Relaxed structures: Al3InP4

One point defect at a time was put into Al3InP4: In vacancy; P vacancy; In-on-P antisite. The perfect cell has 32 atoms. Its lattice was held, and the atoms relaxed.

A neutral In vacancy in Al3InP4 (P-43m), 32-atom cell, spin-polarized, relaxed in PBEsol (GPAW):
{"group": "I-43m", "cell": {"a": 11.138}, "sites": [["Al", "24g", 0.0006, 0.246, 0.754], ["In", "6b", 0, 0, 0.5], ["P", "8c", 0.1207, 0.1207, 0.1207], ["P", "24g", 0.1296, 0.3681, 0.3681]]}

A neutral P vacancy in Al3InP4 (P-43m), 32-atom cell, spin-polarized, relaxed in PBEsol (GPAW):
{"group": "R3m", "cell": {"a": 15.752, "c": 9.646}, "sites": [["Al", "9b", 0.0844, 0.1688, 0.6787], ["Al", "9b", 0.1635, 0.0817, 0.3297], ["Al", "18c", 0.0865, 0.4189, 0.6707], ["In", "3a", 0, 0, 0.919], ["In", "9b", 0.0017, 0.5009, 0.0019], ["P", "9b", 0.0785, 0.1569, 0.4295], ["P", "9b", 0.1615, 0.0807, 0.0783], ["P", "9b", 0.1674, 0.3348, 0.0725], ["P", "18c", 0.0062, 0.2547, 0.7577]]}

A neutral In-on-P antisite in Al3InP4 (P-43m), 32-atom cell, spin-polarized, relaxed in PBEsol (GPAW):
{"group": "R3m", "cell": {"a": 15.752, "c": 9.646}, "sites": [["Al", "9b", 0.0922, 0.1843, 0.6655], ["Al", "9b", 0.1658, 0.0829, 0.3351], ["Al", "18c", 0.0024, 0.2504, 0.0006], ["In", "3a", 0, 0, 0.011], ["In", "3a", 0, 0, 0.7231], ["In", "9b", 0.1676, 0.3351, 0.3305], ["P", "9b", 0.0809, 0.1618, 0.4195], ["P", "9b", 0.1673, 0.3346, 0.0716], ["P", "9b", 0.175, 0.0875, 0.0881], ["P", "18c", 0.0062, 0.2583, 0.7552]]}
